Relaxed structures: MgZn2S2Se

In strained MgZn2S2Se, one Se atom in 4 was replaced by P, As or I. All runs used one cell of 24 atoms, in which the atoms and the lattice normal to the strained plane relaxed.

MgZn2S2Se (P3m1), under +1.5% of biaxial strain in the (0001) plane (on the ordered crystal's own axes), relaxed in PBE (VASP):
{"group": "P3m1", "cell": {"a": 4.04, "c": 9.645}, "sites": [["Mg", "1c", "2/3", "1/3", 0.6642], ["S", "1a", 0, 0, 0.5829], ["S", "1c", "2/3", "1/3", 0.9206], ["Se", "1b", "1/3", "2/3", 0.2508], ["Zn", "1a", 0, 0, 0.3382], ["Zn", "1b", "1/3", "2/3", 0.9934]]}

MgZn2S2Se (P3m1), under +1.5% of biaxial strain in the (0001) plane (on the ordered crystal's own axes), relaxed in RPBE (SIESTA):
{"group": "P3m1", "cell": {"a": 4.04, "c": 9.855}, "sites": [["Mg", "1c", "2/3", "1/3", 0.6662], ["S", "1a", 0, 0, 0.5815], ["S", "1c", "2/3", "1/3", 0.9206], ["Se", "1b", "1/3", "2/3", 0.2489], ["Zn", "1a", 0, 0, 0.3401], ["Zn", "1b", "1/3", "2/3", 0.9927]]}

P substituting for Se in MgZn2S2Se (P3m1), under +1.5% of biaxial strain in the (0001) plane (on the ordered crystal's own axes), 1 in 4, spin-polarized, relaxed in PBE (VASP):
{"group": "P3m1", "cell": {"a": 8.079, "c": 9.643}, "sites": [["Mg", "1c", "2/3", "1/3", 0.3364], ["Mg", "3d", 0.1667, 0.3334, 0.3353], ["P", "1a", 0, 0, 0.7531], ["S", "1b", "1/3", "2/3", 0.4184], ["S", "1c", "2/3", "1/3", 0.0795], ["S", "3d", 0.1668, 0.3336, 0.0794], ["S", "3d", 0.3332, 0.1666, 0.4174], ["Se", "3d", 0.5009, 0.0019, 0.7491], ["Zn", "1a", 0, 0, 0.9955], ["Zn", "1b", "1/3", "2/3", 0.6632], ["Zn", "3d", 0.0017, 0.5008, 0.0081], ["Zn", "3d", 0.3162, 0.1581, 0.662]]}

P substituting for Se in MgZn2S2Se (P3m1), under +1.5% of biaxial strain in the (0001) plane (on the ordered crystal's own axes), 1 in 4, spin-polarized, relaxed in RPBE (SIESTA):
{"group": "P3m1", "cell": {"a": 8.079, "c": 9.851}, "sites": [["Mg", "1c", "2/3", "1/3", 0.3359], ["Mg", "3d", 0.1666, 0.3333, 0.3328], ["P", "1a", 0, 0, 0.7554], ["S", "1b", "1/3", "2/3", 0.4194], ["S", "1c", "2/3", "1/3", 0.0803], ["S", "3d", 0.1666, 0.3332, 0.0792], ["S", "3d", 0.3327, 0.1663, 0.419], ["Se", "3d", 0.5011, 0.0022, 0.7507], ["Zn", "1a", 0, 0, 0.9959], ["Zn", "1b", "1/3", "2/3", 0.6607], ["Zn", "3d", 0.001, 0.5005, 0.0089], ["Zn", "3d", 0.315, 0.1575, 0.6604]]}

As substituting for Se in MgZn2S2Se (P3m1), under +1.5% of biaxial strain in the (0001) plane (on the ordered crystal's own axes), 1 in 4, spin-polarized, relaxed in PBE (VASP):
{"group": "P3m1", "cell": {"a": 8.079, "c": 9.705}, "sites": [["As", "1a", 0, 0, 0.7542], ["Mg", "1c", "2/3", "1/3", 0.3322], ["Mg", "3d", 0.1673, 0.3346, 0.3362], ["S", "1b", "1/3", "2/3", 0.4203], ["S", "1c", "2/3", "1/3", 0.0776], ["S", "3d", 0.1677, 0.3354, 0.0818], ["S", "3d", 0.3347, 0.1674, 0.4153], ["Se", "3d", 0.5005, 0.0009, 0.7499], ["Zn", "1a", 0, 0, 0.004], ["Zn", "1b", "1/3", "2/3", 0.6633], ["Zn", "3d", 0.0018, 0.5009, 0.0082], ["Zn", "3d", 0.3275, 0.1637, 0.6581]]}

As substituting for Se in MgZn2S2Se (P3m1), under +1.5% of biaxial strain in the (0001) plane (on the ordered crystal's own axes), 1 in 4, spin-polarized, relaxed in RPBE (SIESTA):
{"group": "P3m1", "cell": {"a": 8.079, "c": 9.918}, "sites": [["As", "1a", 0, 0, 0.757], ["Mg", "1c", "2/3", "1/3", 0.3308], ["Mg", "3d", 0.1672, 0.3344, 0.3341], ["S", "1b", "1/3", "2/3", 0.4213], ["S", "1c", "2/3", "1/3", 0.0777], ["S", "3d", 0.1676, 0.3351, 0.0818], ["S", "3d", 0.3347, 0.1673, 0.4167], ["Se", "3d", 0.5005, 0.0011, 0.7514], ["Zn", "1a", 0, 0, 0.0056], ["Zn", "1b", "1/3", "2/3", 0.6608], ["Zn", "3d", 0.0014, 0.5007, 0.0087], ["Zn", "3d", 0.3274, 0.1637, 0.6563]]}

I substituting for Se in MgZn2S2Se (P3m1), under +1.5% of biaxial strain in the (0001) plane (on the ordered crystal's own axes), 1 in 4, relaxed in PBE (VASP):
{"group": "P3m1", "cell": {"a": 8.079, "c": 9.877}, "sites": [["I", "1a", 0, 0, 0.7522], ["Mg", "1c", "2/3", "1/3", 0.3265], ["Mg", "3d", 0.1675, 0.3351, 0.3332], ["S", "1b", "1/3", "2/3", 0.4178], ["S", "1c", "2/3", "1/3", 0.0766], ["S", "3d", 0.1691, 0.3381, 0.0825], ["S", "3d", 0.3351, 0.1675, 0.4132], ["Se", "3d", 0.0038, 0.5019, 0.7516], ["Zn", "1a", 0, 0, 0.0562], ["Zn", "1b", "1/3", "2/3", 0.656], ["Zn", "3d", 0.3719, 0.186, 0.6481], ["Zn", "3d", 0.5005, 0.0009, 0.0095]]}

I substituting for Se in MgZn2S2Se (P3m1), under +1.5% of biaxial strain in the (0001) plane (on the ordered crystal's own axes), 1 in 4, relaxed in RPBE (SIESTA):
{"group": "P3m1", "cell": {"a": 8.079, "c": 10.106}, "sites": [["I", "1a", 0, 0, 0.7534], ["Mg", "1c", "2/3", "1/3", 0.3245], ["Mg", "3d", 0.1671, 0.3342, 0.3315], ["S", "1b", "1/3", "2/3", 0.4182], ["S", "1c", "2/3", "1/3", 0.0769], ["S", "3d", 0.1694, 0.3388, 0.0826], ["S", "3d", 0.3355, 0.1678, 0.4153], ["Se", "3d", 0.0051, 0.5025, 0.7538], ["Zn", "1a", 0, 0, 0.0543], ["Zn", "1b", "1/3", "2/3", 0.6525], ["Zn", "3d", 0.3728, 0.1864, 0.6472], ["Zn", "3d", 0.5005, 0.001, 0.0097]]}
